Relaxed structures: La2Ir3CuAl4

One point defect at a time was put into La2Ir3CuAl4: Cu-on-Al antisite (site 1 of 3); Cu-on-La antisite; Al interstitial. The perfect cell has 30 atoms. Its lattice was held, and the atoms relaxed.

La2Ir3CuAl4 (C222), relaxed in r2SCAN:
{"group": "C222", "cell": {"a": 5.983, "b": 5.984, "c": 10.524}, "sites": [["Al", "2c", 0, 0.5, 0.5], ["Al", "2d", 0, 0, 0.5], ["Al", "4k", 0.25, 0.25, 0.8804], ["Cu", "2b", 0, 0.5, 0], ["Ir", "2a", 0, 0, 0], ["Ir", "4k", 0.25, 0.25, 0.635], ["La", "4k", 0.25, 0.25, 0.247]]}

A neutral Cu-on-Al antisite (site 1 of 3) in La2Ir3CuAl4 (C222), 30-atom cell, relaxed in r2SCAN:
{"group": "C222", "cell": {"a": 5.984, "b": 17.95, "c": 10.524}, "sites": [["Al", "2d", 0, 0, 0.5], ["Al", "4h", 0, 0.1665, 0.5], ["Al", "4h", 0, 0.335, 0.5], ["Al", "4k", 0.25, 0.25, 0.8788], ["Al", "8l", 0.2498, 0.4163, 0.1197], ["Cu", "2b", 0, 0.5, 0], ["Cu", "2c", 0, 0.5, 0.5], ["Cu", "4g", 0, 0.1673, 0], ["Ir", "2a", 0, 0, 0], ["Ir", "4g", 0, 0.3327, 0], ["Ir", "4k", 0.25, 0.25, 0.6328], ["Ir", "8l", 0.2447, 0.0843, 0.3639], ["La", "4k", 0.25, 0.25, 0.2489], ["La", "8l", 0.249, 0.0824, 0.7505]]}

A neutral Cu-on-Al antisite (site 1 of 3) in La2Ir3CuAl4 (C222), 30-atom cell, relaxed in PBEsol:
{"group": "C222", "cell": {"a": 5.932, "b": 17.792, "c": 10.493}, "sites": [["Al", "2d", 0, 0, 0.5], ["Al", "4h", 0, 0.1659, 0.5], ["Al", "4h", 0, 0.336, 0.5], ["Al", "4k", 0.25, 0.25, 0.8754], ["Al", "8l", 0.25, 0.4158, 0.1202], ["Cu", "2b", 0, 0.5, 0], ["Cu", "2c", 0, 0.5, 0.5], ["Cu", "4g", 0, 0.1684, 0], ["Ir", "2a", 0, 0, 0], ["Ir", "4g", 0, 0.332, 0], ["Ir", "4k", 0.25, 0.25, 0.6327], ["Ir", "8l", 0.2453, 0.0838, 0.3619], ["La", "4k", 0.25, 0.25, 0.2505], ["La", "8l", 0.2491, 0.0819, 0.7506]]}

A neutral Cu-on-La antisite in La2Ir3CuAl4 (C222), 30-atom cell, relaxed in r2SCAN:
30
Lattice="-4.2314 4.2314 0 -4.2306 -8.462 0 0 0 10.5239" pbc="T T T"
Ir -8.401 -4.245 0.038
Ir -4.291 -4.216 0.038
Cu -6.345 -6.3 0.053
Cu -6.347 -2.162 0.053
Cu -2.115 -2.115 0.063
Ir -4.231 0 0.096
Al -2.197 -4.302 1.327
Al -2.034 0.071 1.327
Al -6.346 -4.231 1.413
Cu -4.231 -6.346 1.664
La -4.233 -2.11 2.637
La -4.229 2.111 2.637
Ir -6.346 -4.231 3.898
Ir -2.107 -4.208 3.879
Ir -2.124 -0.023 3.879
Al -4.221 -8.383 5.227
Al -6.247 -6.345 5.215
Al -4.24 -4.31 5.227
Al -6.446 -2.116 5.215
Al -2.115 -2.115 5.294
Al -4.231 0 5.289
Ir -4.293 -2.156 6.662
Ir -4.169 2.157 6.662
Ir -4.231 -6.346 6.764
La -6.346 -4.231 7.944
La -2.141 -4.224 7.945
La -2.089 -0.007 7.945
Al -4.231 -6.346 9.32
Al -4.231 -2.094 9.288
Al -4.231 2.095 9.288

A neutral Cu-on-La antisite in La2Ir3CuAl4 (C222), 30-atom cell, relaxed in PBEsol:
30
Lattice="-4.1948 4.1948 0 -4.1932 -8.388 0 0 0 10.4932" pbc="T T T"
Cu -6.3 -6.238 0.046
Ir -8.32 -4.212 0.03
Ir -4.261 -4.174 0.03
Cu -6.282 -2.149 0.046
Cu -2.097 -2.097 0.065
Ir -4.194 0.001 0.102
Al -2.184 -4.269 1.329
Al -2.01 0.076 1.329
Al -6.291 -4.193 1.426
Cu -4.193 -6.291 1.689
La -4.191 -2.088 2.635
La -4.197 2.089 2.635
Ir -6.291 -4.193 3.883
Ir -2.089 -4.172 3.852
Ir -2.104 -0.022 3.852
Al -4.187 -8.316 5.215
Al -6.199 -6.293 5.203
Al -4.2 -4.265 5.215
Al -6.383 -2.094 5.203
Al -2.097 -2.097 5.281
Al -4.194 0.001 5.273
Ir -4.256 -2.136 6.656
Ir -4.132 2.137 6.656
Ir -4.193 -6.291 6.762
La -6.291 -4.193 7.912
La -2.128 -4.191 7.917
La -2.066 -0.003 7.917
Al -4.186 -2.068 9.238
Al -4.202 2.069 9.238
Al -4.193 -6.291 9.285

A neutral Al interstitial in La2Ir3CuAl4 (C222), 30-atom cell, relaxed in r2SCAN:
31
Lattice="-4.2314 4.2314 0 -4.2306 -8.462 0 0 0 10.5239" pbc="T T T"
Ir -4.27 -4.466 0.008
Cu -3.826 2.178 0.787
Al -6.249 0.102 1.122
Al -6.489 -4.298 1.261
Al -2.121 0.067 1.504
La -4.246 -2.164 2.447
La -4.151 -6.238 2.633
La -4.331 2.089 3.221
Ir -6.327 -0.039 3.75
Ir -6.356 -4.187 3.801
Ir -2.087 -0.013 4.035
Al -4.211 -4.134 5.124
Al -6.196 -2.12 5.174
Al -6.177 -6.269 5.296
Al -2.273 -2.215 5.329
Al -4.255 -0.22 5.296
Al -8.371 -4.079 5.353
Ir -4.005 -6.146 6.528
Ir -4.232 2.065 6.456
Ir -4.26 -2.258 6.795
La -6.206 -4.273 7.838
La -2.128 -0.018 7.782
La -6.136 -0.011 7.976
Al -3.97 -6.378 8.925
Al -4.146 2.23 8.936
Al -4.101 -2.295 9.382
Al -6.005 -6.432 10.311
Ir -4.355 -8.284 10.419
Ir -4.113 -0.087 10.417
Cu -6.343 -2.153 10.511
Cu -1.918 -1.876 10.49

A neutral Al interstitial in La2Ir3CuAl4 (C222), 30-atom cell, relaxed in PBEsol:
31
Lattice="-4.1948 4.1948 0 -4.1932 -8.388 0 0 0 10.4932" pbc="T T T"
Cu -6.285 -2.141 -0.001
Ir -4.237 -4.432 0.052
Cu -3.899 2.145 0.816
Al -6.136 0.128 1.095
Al -6.455 -4.27 1.271
Al -2.079 0.039 1.537
La -4.208 -2.164 2.431
La -4.099 -6.172 2.61
La -4.248 2.078 3.25
Ir -6.24 -0.025 3.695
Ir -6.309 -4.155 3.778
Ir -2.058 -0.015 4.038
Al -4.16 -4.105 5.076
Al -6.155 -2.088 5.141
Al -6.101 -6.206 5.295
Al -2.24 -2.211 5.318
Al -4.219 -0.221 5.288
Al -8.292 -4.021 5.359
Ir -4.182 2.055 6.443
Ir -3.959 -6.056 6.54
Ir -4.234 -2.264 6.768
La -2.124 -0.019 7.744
La -6.168 -4.228 7.815
La -6.066 -0.021 7.963
Al -3.942 -6.304 8.921
Al -4.124 2.221 8.908
Al -4.086 -2.304 9.321
Al -6.012 -6.395 10.286
Ir -4.003 -0.083 10.329
Ir -4.327 -8.21 10.384
Cu -1.949 -1.838 10.42
